Magnetic moments of SrFe3Si2 (Imma)

The starting structure is that of NdRh3Si2 (Imma), with Rh replaced by Fe, and Nd replaced by Sr.

VASP relaxed the atoms and the lattice in PBE, with PBE PAW potentials (Si, Fe_pv, Sr_sv), a 520 eV cutoff, Gaussian smearing of 0.1 eV and 6×6×6 k-points along the computed cell's own vectors. The spins are collinear and spin–orbit coupling is left out, so no moment has an orbital part. An atom's moment is the part within a sphere round it, so the atoms' moments needn't add up to the cell's. In a test, such moments on V to Ni lay typically 0.2 to 0.4 μB from measured ordered moments. In a test, a search of spin orders like the one below ended with antiparallel spins for three in four known antiferromagnets, and with parallel ones for seven in eight ferromagnets.

Computing times, on virtual CPUs of a shared Intel Xeon server
Method | k-points | Work | Runs | Total CPU time
PBE (VASP) | 6×6×6 | 1 cell of 12 atoms, relaxed | 8 | 9.3 h
A total includes any relaxation, mostly from another method's geometry, and further runs for band edges, spin states, other properties or references, whose cells and meshes can differ.

The PBE formation energy is against the pure elements, each relaxed by the same method, and has no fitted corrections. In a test on known compounds, such values lay typically 0.05 eV per atom from measured enthalpies, and over 0.18 in one case of ten. It doesn't show whether the crystal is stable against other compounds.

The crystal is orthorhombic (Imma). Its 12-atom cell in JSON:
{"lattice_angstrom": [[-3.471, 4.7393, 2.7467], [3.471, -4.7393, 2.7467], [3.471, 4.7393, -2.7467]], "species": ["Si", "Si", "Si", "Si", "Fe", "Fe", "Fe", "Fe", "Fe", "Fe", "Sr", "Sr"], "fractional": [[0.3748, 0.7995, 0.5752], [0.6252, 0.2005, 0.4248], [0.2757, 0.2005, 0.0752], [0.7243, 0.7995, 0.9248], [0.5, 0.7172, 0.2172], [0.0, 0.7172, 0.7172], [0.5, 0.2828, 0.7828], [0.0, 0.2828, 0.2828], [0.5, 0.5, 0.5], [0.5, 0.0, 0.0], [0.0201, 0.2701, 0.75], [0.9799, 0.7299, 0.25]]}

Spin moments in μB, in the same order of atoms:
PBE: −0.06 −0.06 −0.06 −0.06 1.32 1.32 1.32 1.32 1.81 1.81 −0.07 −0.07

Net spin moment of the 12-atom cell: PBE gives 7.92 μB
Formation energy: PBE gives −0.225 eV/atom
Volume: PBE gives 15.06 Å³ per atom

In PBE the state given has parallel spins, and no gap or one of under 0.1 eV. Its spins started with sizes of 3 μB on Fe. The crystal was first relaxed from a start with parallel spins, and two other patterns of signs were then tried at that geometry. The first state is the one given. The nearest other had antiparallel spins that cancel, and lay 14 meV per atom of Fe above it. An order that wasn't tried may lie lower. The relaxation kept the symmetry of the atoms and their starting spins. Any distortions of under 0.02 Å were then averaged out.